Crystal record: Sc9Hf2Zr (Immm)

Sc9Hf2Zr was built from Sc3Zr (I4/mmm) by replacing 66.7% of the Zr by Hf in an ordered pattern.

Method
r2SCAN: meta-GGA DFT, gave the structure
HSE06: hybrid DFT, relaxed for itself
PBEsol: plane-wave DFT, relaxed for itself
MACE-MPA-0: machine-learned potential, relaxed for itself

Computing times, on virtual CPUs of a shared AMD EPYC server
Method | k-points | One run
r2SCAN | 8×8×8 | 2.7 min on 2 CPUs
PBEsol | 8×8×8 | 1.7 min on 2 CPUs
HSE06 | 8×8×8 | 1.9 min on 16 CPUs
MACE-MPA-0 | n/a | under 1 s on 1 CPU
One run is the wall time to compute the 12-atom cell from scratch, at fixed geometry with those k-points, plus any analysis of its bands, orbitals and charges, which differs between methods.

HSE06 tends to make a metal's bands too wide and its moments too large, so a GGA is often nearer to measurement. The density of states is a broadened average over interpolated bands, and can be 20% or more from the value at the Fermi level itself.

Properties
Property | Method and value
Formation energy (eV/atom) | r2SCAN gives 0.078, HSE06 gives 0.098, PBEsol gives 0.052, MACE-MPA-0 gives 0.066
Volume per atom (Å³) | r2SCAN gives 23.93, HSE06 gives 24.36, PBEsol gives 22.66, MACE-MPA-0 gives 23.58
Bulk modulus (GPa) | PBEsol gives 66, MACE-MPA-0 gives 56
Density of states within 0.4 eV of E_F (states/eV per atom) | r2SCAN gives 1.50, HSE06 gives 1.25, PBEsol gives 1.48
Shear modulus (GPa) | PBEsol gives 32, MACE-MPA-0 gives 36
Debye temperature from elasticity (K) | PBEsol gives 292, MACE-MPA-0 gives 310

It has no band gap in r2SCAN. It has none in HSE06 either.

Stability
At 0 K, r2SCAN finds no imaginary vibration at the zone centre. In r2SCAN it is unstable against its elements.

Structure
{"space_group": "Immm (No. 71)", "abc_angstrom": [4.599, 9.04, 13.815], "angles": [90, 90, 90], "sites": [["Sc", "4i", 0, 0, 0.3326], ["Sc", "2a", 0, 0, 0], ["Sc", "8l", 0, 0.2496, 0.167], ["Sc", "4h", 0.5, 0.2491, 0], ["Hf", "4j", 0.5, 0, 0.1671], ["Zr", "2d", 0, 0.5, 0]]}